Computed properties of Ba8As4SeS (F-43m)

This crystal was derived from Ba4P2S (Fd-3m) by replacing P by As, then replacing 50% of the S by Se in an ordered pattern.

Method
We optimised the atoms and lattice with plane-wave HSE06 in VASP, keeping the symmetry. For comparison we relaxed it with r2SCAN (VASP) and the machine-learned potential PET-OMat-S+D3(BJ).

Computing times, on virtual CPUs of a shared Intel Xeon server
Method | k-points | One run
HSE06 (VASP) | 2×2×2 | not given
r2SCAN (VASP) | 4×4×4 | not given
r2SCAN+D3(BJ) (GPAW) | 4×4×4 | 12 min on 6 CPUs
HLE17 (VASP) | 4×4×4 | not given
SCAN0 (VASP) | 2×2×2 | not given
PET-OMat-S+D3(BJ) | n/a | under 1 s on 1 CPU
One run is the wall time to compute the 14-atom cell from scratch, at fixed geometry with those k-points, plus any analysis of its bands, orbitals and charges, which differs between methods. Semilocal runs correct the energies, forces and stresses of HSE06 (VASP) for a coarse k-mesh, and a single run's time leaves them out.

The formation energy's elemental references include the S8 molecule. The HSE06 k-mesh is coarse, which can put its gap about 0.05 eV off.

Structure
The crystal is cubic (F-43m). Its primitive cell in extended XYZ format, in Å:
14
Lattice="0 6.793 6.793 6.793 0 6.793 6.793 6.793 0" pbc="T T T"
As 8.484 8.484 8.484
As 8.484 5.102 5.102
As 5.102 5.102 8.484
As 5.102 8.484 5.102
Se 0 0 0
S 3.396 3.396 3.396
Ba 11.725 11.725 11.725
Ba 5.221 5.221 5.221
Ba 5.221 8.365 8.365
Ba 11.725 8.654 8.654
Ba 8.654 8.654 11.725
Ba 8.365 8.365 5.221
Ba 8.365 5.221 8.365
Ba 8.654 11.725 8.654

Stability
At 0 K, PET-OMat-S+D3(BJ) finds almost no stiffness against one strain.

Properties
Property | HSE06 | r2SCAN | PET-OMat-S+D3(BJ)
Band gap (eV) | 1.61 | 1.22 | n/a
Formation energy (eV/atom) | −1.491 | −1.554 | −1.263
Volume per atom (Å³) | 44.78 | 45.07 | 44.29
Harmonic-mean electron mass (m_e) | 0.405 | 0.421 | n/a

In HSE06 the gap is direct; the valence edge is mainly As p; the conduction edge is mainly As s, Ba s and Ba d. HLE17 in the program VASP disagrees on the harmonic-mean electron mass, giving 0.695 m_e. SCAN0 typically makes a semiconductor's gap 0.7 eV too wide. The hybrid SCAN0 in the program VASP disagrees on the band gap, giving 2.31 eV.